Relaxed structures from a DFT study of GaAs (F-43m) with C on 6.25% of the Ga sites (1.4×10²¹ cm⁻³); periodic array of neutral dopants, at the undoped r2SCAN lattice

They can include metastable forms, forms that only their symmetry keeps from distorting, and reference structures, such as a clean host or a free molecule. Many lattices were held, and may come from another functional.

A doped cell (Ga15CAs16), relaxed in r2SCAN on the undoped crystal's lattice:
{"group": "I-43m", "cell": {"a": 11.336}, "sites": [["As", "8c", 0.1099, 0.1099, 0.1099], ["As", "24g", 0.1238, 0.3723, 0.3723], ["C", "2a", 0, 0, 0], ["Ga", "6b", 0, 0, 0.5], ["Ga", "24g", 0.0026, 0.2449, 0.7551]]}
